Relaxed structures: Mo5Ag2

Biaxial strain was applied to Mo5Ag2 in the (001) plane. Positive strain is tensile. Indices refer to the conventional cell of the ordered crystal (Fmmm). On the cubic axes of the simpler crystal in which Mo and Ag aren't told apart, (001) is of the type {110}. The atoms and the rest of the lattice relaxed, so that the only stress is the imposed one.

Mo5Ag2 (Fmmm), relaxed in PBEsol (VASP):
{"group": "Fmmm", "cell": {"a": 3.169, "b": 4.29, "c": 32.26}, "sites": [["Ag", "8i", 0, 0, 0.4269], ["Mo", "4a", 0, 0, 0], ["Mo", "8i", 0, 0, 0.1468], ["Mo", "8i", 0, 0, 0.2846]]}

Mo5Ag2 (Fmmm), -0.75% biaxial strain in the (001) plane, relaxed in r2SCAN (VASP):
{"group": "Fmmm", "cell": {"a": 3.158, "b": 4.297, "c": 32.85}, "sites": [["Ag", "8i", 0, 0, 0.4267], ["Mo", "4a", 0, 0, 0], ["Mo", "8i", 0, 0, 0.1472], ["Mo", "8i", 0, 0, 0.2844]]}

Mo5Ag2 (Fmmm), -0.75% biaxial strain in the (001) plane, relaxed in PBEsol (VASP):
{"group": "Fmmm", "cell": {"a": 3.145, "b": 4.258, "c": 32.463}, "sites": [["Ag", "8i", 0, 0, 0.4269], ["Mo", "4a", 0, 0, 0], ["Mo", "8i", 0, 0, 0.1467], ["Mo", "8i", 0, 0, 0.2846]]}

Mo5Ag2 (Fmmm), -1.5% biaxial strain in the (001) plane, relaxed in r2SCAN (VASP):
{"group": "Fmmm", "cell": {"a": 3.135, "b": 4.265, "c": 33.059}, "sites": [["Ag", "8i", 0, 0, 0.4267], ["Mo", "4a", 0, 0, 0], ["Mo", "8i", 0, 0, 0.1472], ["Mo", "8i", 0, 0, 0.2844]]}

Mo5Ag2 (Fmmm), -1.5% biaxial strain in the (001) plane, relaxed in PBEsol (VASP):
{"group": "Fmmm", "cell": {"a": 3.121, "b": 4.226, "c": 32.672}, "sites": [["Ag", "8i", 0, 0, 0.427], ["Mo", "4a", 0, 0, 0], ["Mo", "8i", 0, 0, 0.1466], ["Mo", "8i", 0, 0, 0.2846]]}

Mo5Ag2 (Fmmm), -2.25% biaxial strain in the (001) plane, relaxed in r2SCAN (VASP):
{"group": "Fmmm", "cell": {"a": 3.111, "b": 4.232, "c": 33.261}, "sites": [["Ag", "8i", 0, 0, 0.4267], ["Mo", "4a", 0, 0, 0], ["Mo", "8i", 0, 0, 0.1471], ["Mo", "8i", 0, 0, 0.2844]]}

Mo5Ag2 (Fmmm), -2.25% biaxial strain in the (001) plane, relaxed in PBEsol (VASP):
{"group": "Fmmm", "cell": {"a": 3.097, "b": 4.193, "c": 32.885}, "sites": [["Ag", "8i", 0, 0, 0.427], ["Mo", "4a", 0, 0, 0], ["Mo", "8i", 0, 0, 0.1465], ["Mo", "8i", 0, 0, 0.2846]]}

Mo5Ag2 (Fmmm), -2.25% biaxial strain in the (001) plane, other dimensions held, relaxed in r2SCAN (VASP):
{"group": "Fmmm", "cell": {"a": 3.111, "b": 4.232, "c": 32.64}, "sites": [["Ag", "8i", 0, 0, 0.427], ["Mo", "4a", 0, 0, 0], ["Mo", "8i", 0, 0, 0.1465], ["Mo", "8i", 0, 0, 0.2846]]}

Mo5Ag2 (Fmmm), -2.25% biaxial strain in the (001) plane, other dimensions held, relaxed in PBEsol (VASP):
{"group": "Fmmm", "cell": {"a": 3.097, "b": 4.193, "c": 32.259}, "sites": [["Ag", "8i", 0, 0, 0.4272], ["Mo", "4a", 0, 0, 0], ["Mo", "8i", 0, 0, 0.1461], ["Mo", "8i", 0, 0, 0.2847]]}
